Relaxed structures: SbO2

Films of SbO2 were cut with (001), (100) or (110) faces. Each has the bulk's composition, and bare surfaces. The in-plane lattice was held at the bulk's, and all atoms relaxed.

SbO2 (C2/c), relaxed in PBEsol+D3(BJ) (SIESTA):
{"group": "C2/c", "cell": {"a": 12.048, "b": 4.902, "c": 5.342, "beta": 107.29}, "sites": [["O", "8f", 0.0925, 0.4088, 0.4715], ["O", "8f", 0.1824, 0.0733, 0.1445], ["Sb", "4d", 0.25, 0.25, 0.5], ["Sb", "4e", 0, 0.2615, 0.75]]}

The (001) surface of SbO2 (C2/c), 9.1 Å film, relaxed in PBEsol (VASP):
21
Lattice="6.4985 0 0 -1.828 4.5186 0 0 0 21.6616" pbc="T T F"
O 2.812 0.743 6.722
Sb -0.539 3.681 6.734
O 4.027 4.324 6.928
Sb 4.244 0.435 8.041
O 5.395 2.12 8.088
O 1.025 3.367 8.261
O 3.102 1.512 9.38
Sb 0.549 1.795 9.433
O 3.515 4.378 9.626
O -0.827 2.768 10.639
Sb 3.625 2.781 10.831
O 1.578 2.794 11.022
O 3.735 1.184 12.036
Sb 0.202 3.767 12.229
O 4.147 4.05 12.282
O -0.274 2.195 13.401
Sb 4.834 0.608 13.62
O 1.854 3.442 13.574
O 3.223 1.238 14.734
O 6.266 0.3 14.939
Sb 1.29 1.881 14.928

The (001) surface of SbO2 (C2/c), 9.1 Å film, relaxed in PBEsol+D3(BJ) (SIESTA):
21
Lattice="6.5037 -0.0124 0 -1.8381 4.5434 0 0 0 21.6616" pbc="T T F"
O 2.659 0.775 6.727
Sb -0.631 3.664 6.694
O 3.925 4.391 6.808
Sb 4.167 0.408 8.006
O 5.269 2.154 8.147
O 1.013 3.297 8.171
O 3.004 1.426 9.431
Sb 0.544 1.73 9.427
O 3.506 4.402 9.594
O -0.825 2.812 10.633
Sb 3.622 2.787 10.831
O 1.566 2.775 11.029
O 3.738 1.173 12.067
Sb 0.197 3.857 12.235
O 4.241 4.148 12.231
O -0.272 2.289 13.491
O 1.975 3.42 13.514
Sb 4.915 0.623 13.655
O -0.079 0.269 14.935
O 3.32 1.183 14.853
Sb 1.372 1.923 14.968

The (100) surface of SbO2 (C2/c), 8.7 Å film, relaxed in r2SCAN (VASP):
18
Lattice="4.8653 0 0 0 5.397 0 0 0 20.2686" pbc="T T F"
O 4.584 2.379 6.435
O 0.281 5.078 6.435
Sb 3.713 0.789 7.199
Sb 1.152 3.487 7.199
O 2.163 1.887 7.826
O 2.703 4.585 7.826
O 4.456 1.098 9.037
O 0.409 3.796 9.037
Sb 1.054 0.204 10.134
Sb 3.811 2.902 10.134
O 0.409 2.009 11.231
O 4.456 4.707 11.231
O 2.703 1.22 12.443
O 2.163 3.918 12.443
Sb 1.152 2.318 13.07
Sb 3.713 5.016 13.07
O 0.281 0.727 13.834
O 4.584 3.426 13.834

The (100) surface of SbO2 (C2/c), 8.7 Å film, relaxed in PBEsol (VASP):
18
Lattice="4.8743 0 0 0 5.3962 0 0 0 20.2686" pbc="T T F"
O 4.582 2.357 6.417
O 0.292 5.056 6.417
Sb 3.729 0.76 7.216
Sb 1.146 3.458 7.216
O 2.156 1.846 7.866
O 2.718 4.544 7.866
O 4.463 1.096 9.051
O 0.412 3.794 9.051
Sb 1.087 0.204 10.134
Sb 3.787 2.902 10.134
O 0.412 2.01 11.218
O 4.463 4.708 11.218
O 2.718 1.26 12.403
O 2.156 3.958 12.403
Sb 1.146 2.346 13.053
Sb 3.729 5.044 13.053
O 0.292 0.749 13.851
O 4.582 3.447 13.851

The (100) surface of SbO2 (C2/c), 8.7 Å film, relaxed in PBEsol+D3(BJ) (SIESTA):
18
Lattice="4.9011 0 0 0 5.3422 0 0 0 20.2686" pbc="T T F"
O 4.521 2.268 6.383
O 0.38 4.939 6.383
Sb 3.758 0.613 7.238
Sb 1.143 3.284 7.238
O 2.08 1.604 7.955
O 2.821 4.275 7.955
O 4.463 1.054 9.072
O 0.438 3.725 9.072
Sb 1.176 0.202 10.134
Sb 3.725 2.873 10.134
O 0.438 2.021 11.197
O 4.463 4.692 11.197
O 2.821 1.471 12.313
O 2.08 4.142 12.313
Sb 1.143 2.462 13.031
Sb 3.758 5.133 13.031
O 0.38 0.807 13.886
O 4.521 3.478 13.886

The (110) surface of SbO2 (C2/c), 7.9 Å film, relaxed in r2SCAN (VASP):
21
Lattice="5.397 0.0233 0 -1.526 6.3394 0 0 0 19.808" pbc="T T F"
O 2.031 1.458 6.514
O 0.576 4.713 6.46
Sb 1.791 6.314 6.514
O 4.823 2.386 7.353
O -1.405 6.093 7.626
Sb -0.729 4.242 7.821
Sb 1.028 1.447 8.189
O 2.97 0.064 8.506
O 2.891 3.913 8.574
O 0.29 4.086 9.447
Sb 1.944 5.075 9.904
O 3.597 6.063 10.361
O 0.996 6.236 11.234
O 2.443 3.746 11.302
Sb 4.386 2.362 11.619
Sb -0.78 5.884 11.987
O -0.105 4.033 12.182
O 0.59 1.424 12.455
O 3.383 2.352 13.294
Sb 2.096 3.835 13.294
O 3.311 5.436 13.348

The (110) surface of SbO2 (C2/c), 7.9 Å film, relaxed in PBEsol (VASP):
21
Lattice="5.3962 0 0 -1.553 6.3102 0 0 0 19.808" pbc="T T F"
O 2.025 1.472 6.497
O 0.582 4.674 6.461
Sb 1.786 6.306 6.522
O 4.783 2.32 7.335
O -1.46 6.063 7.594
Sb -0.751 4.212 7.813
Sb 1.032 1.452 8.191
O 2.946 0.076 8.52
O 2.848 3.849 8.566
O 0.252 4.022 9.47
Sb 1.922 5.038 9.904
O 3.591 6.054 10.338
O 0.995 6.226 11.242
O 2.45 3.689 11.288
Sb 4.364 2.313 11.617
Sb -0.802 5.863 11.995
O -0.093 4.013 12.214
O 0.614 1.446 12.473
O 3.371 2.293 13.311
Sb 2.058 3.769 13.286
O 3.261 5.402 13.347

The (110) surface of SbO2 (C2/c), 7.9 Å film, relaxed in PBEsol+D3(BJ) (SIESTA):
21
Lattice="5.3417 -0.1069 0 -1.663 6.2877 0 0 0 19.808" pbc="T T F"
O 0.521 4.649 6.428
Sb 3.371 0.097 6.518
O 1.982 1.549 6.527
O 4.667 2.142 7.34
O -1.597 6.046 7.617
Sb -0.849 4.186 7.768
Sb 1.068 1.497 8.304
O 2.644 3.685 8.531
O 2.917 0.094 8.56
O 0.08 3.948 9.505
Sb 1.802 4.957 9.904
O 3.524 5.966 10.303
O 2.349 3.532 11.248
O 0.959 6.23 11.277
Sb 4.199 2.129 11.504
Sb -0.889 5.835 12.04
O -0.141 3.975 12.191
O 0.6 1.485 12.468
O 3.285 2.077 13.281
Sb 1.895 3.529 13.29
O 3.083 5.265 13.38
